Relaxed structures: UFe2P2

In UFe2P2, one Fe atom in 10 was replaced by Mn, Co or Ru. All runs used one cell of 25 atoms, in which the atoms and the lattice relaxed.

UFe2P2 (I4/mmm), spin-polarized, relaxed in PBEsol (VASP):
{"group": "I4/mmm", "cell": {"a": 3.758, "c": 9.21}, "sites": [["Fe", "4d", 0, 0.5, 0.25], ["P", "4e", 0, 0, 0.3768], ["U", "2a", 0, 0, 0]]}

UFe2P2 (I4/mmm), spin-polarized, relaxed in LDA (our DFT code) (doubtful):
{"group": "I4/mmm", "cell": {"a": 3.731, "c": 9.171}, "sites": [["Fe", "4d", 0, 0.5, 0.25], ["P", "4e", 0, 0, 0.3759], ["U", "2a", 0, 0, 0]]}

UFe2P2 (I4/mmm), spin-polarized, relaxed in r2SCAN (our DFT code) (doubtful):
{"group": "I4/mmm", "cell": {"a": 3.946, "c": 9.162}, "sites": [["Fe", "4d", 0, 0.5, 0.25], ["P", "4e", 0, 0, 0.372], ["U", "2a", 0, 0, 0]]}

Mn substituting for Fe in UFe2P2 (I4/mmm), 1 in 10, spin-polarized, relaxed in PBEsol (VASP):
{"group": "I-4", "cell": {"a": 8.428, "c": 9.174}, "sites": [["Fe", "2c", 0, 0.5, 0.25], ["Fe", "8g", 0.1001, 0.7995, 0.2507], ["Fe", "8g", 0.1006, 0.802, 0.7512], ["Mn", "2d", 0, 0.5, 0.75], ["P", "4e", 0, 0, 0.3765], ["P", "8g", 0.099, 0.3007, 0.123], ["P", "8g", 0.1012, 0.2994, 0.875], ["U", "2a", 0, 0, 0], ["U", "8g", 0.0999, 0.3001, 0.5015]]}

Co substituting for Fe in UFe2P2 (I4/mmm), 1 in 10, spin-polarized, relaxed in PBEsol (VASP):
{"group": "I-4", "cell": {"a": 8.381, "c": 9.259}, "sites": [["Co", "2d", 0, 0.5, 0.75], ["Fe", "2c", 0, 0.5, 0.25], ["Fe", "8g", 0.0995, 0.7986, 0.7498], ["Fe", "8g", 0.0999, 0.8006, 0.2494], ["P", "4e", 0, 0, 0.3767], ["P", "8g", 0.0996, 0.3003, 0.8787], ["P", "8g", 0.1007, 0.2995, 0.1239], ["U", "2a", 0, 0, 0], ["U", "8g", 0.1, 0.2997, 0.4986]]}

Co substituting for Fe in UFe2P2 (I4/mmm), 1 in 10, spin-polarized, relaxed in r2SCAN (our DFT code) (doubtful):
{"group": "I-4", "cell": {"a": 8.821, "c": 9.133}, "sites": [["Co", "2d", 0, 0.5, 0.75], ["Fe", "2c", 0, 0.5, 0.25], ["Fe", "8g", 0.0988, 0.7987, 0.75], ["Fe", "8g", 0.1016, 0.7998, 0.2501], ["P", "4e", 0, 0, 0.3712], ["P", "8g", 0.0994, 0.3017, 0.8714], ["P", "8g", 0.0995, 0.2993, 0.1286], ["U", "2a", 0, 0, 0], ["U", "8g", 0.1002, 0.2996, 0.499]]}

Ru substituting for Fe in UFe2P2 (I4/mmm), 1 in 10, spin-polarized, relaxed in PBEsol (VASP):
{"group": "I-4", "cell": {"a": 8.444, "c": 9.261}, "sites": [["Fe", "2c", 0, 0.5, 0.25], ["Fe", "8g", 0.0992, 0.7989, 0.2537], ["Fe", "8g", 0.1006, 0.8019, 0.7493], ["P", "4e", 0, 0, 0.3768], ["P", "8g", 0.0987, 0.2994, 0.1247], ["P", "8g", 0.1037, 0.2917, 0.8799], ["Ru", "2d", 0, 0.5, 0.75], ["U", "2a", 0, 0, 0], ["U", "8g", 0.0996, 0.2997, 0.4982]]}

Ru substituting for Fe in UFe2P2 (I4/mmm), 1 in 10, spin-polarized, relaxed in LDA (our DFT code) (doubtful):
{"group": "I-4", "cell": {"a": 8.387, "c": 9.218}, "sites": [["Fe", "2c", 0, 0.5, 0.25], ["Fe", "8g", 0.0991, 0.7989, 0.2537], ["Fe", "8g", 0.1006, 0.8021, 0.7494], ["P", "4e", 0, 0, 0.3759], ["P", "8g", 0.0986, 0.2995, 0.1255], ["P", "8g", 0.104, 0.2912, 0.8794], ["Ru", "2d", 0, 0.5, 0.75], ["U", "2a", 0, 0, 0], ["U", "8g", 0.0996, 0.2998, 0.4985]]}
